Relaxed structures: Cs2TiCl6

Hydrostatic pressure was applied to Cs2TiCl6. The atoms and the lattice relaxed at each pressure.

Cs2TiCl6 (Fm-3m), at 1.5 GPa, relaxed in PBEsol (VASP):
{"group": "Fm-3m", "cell": {"a": 9.871}, "sites": [["Cl", "24e", 0, 0, 0.2364], ["Cs", "8c", 0.25, 0.25, 0.25], ["Ti", "4a", 0, 0, 0]]}

Cs2TiCl6 (Fm-3m), at 3 GPa, relaxed in PBEsol (VASP):
{"group": "Fm-3m", "cell": {"a": 9.679}, "sites": [["Cl", "24e", 0, 0, 0.2404], ["Cs", "8c", 0.25, 0.25, 0.25], ["Ti", "4a", 0, 0, 0]]}

Cs2TiCl6 (Fm-3m), at 4.5 GPa, relaxed in PBEsol (VASP):
{"group": "Fm-3m", "cell": {"a": 9.539}, "sites": [["Cl", "24e", 0, 0, 0.2432], ["Cs", "8c", 0.25, 0.25, 0.25], ["Ti", "4a", 0, 0, 0]]}

Cs2TiCl6 (Fm-3m), at 6 GPa, relaxed in PBEsol (VASP):
{"group": "Fm-3m", "cell": {"a": 9.427}, "sites": [["Cl", "24e", 0, 0, 0.2454], ["Cs", "8c", 0.25, 0.25, 0.25], ["Ti", "4a", 0, 0, 0]]}
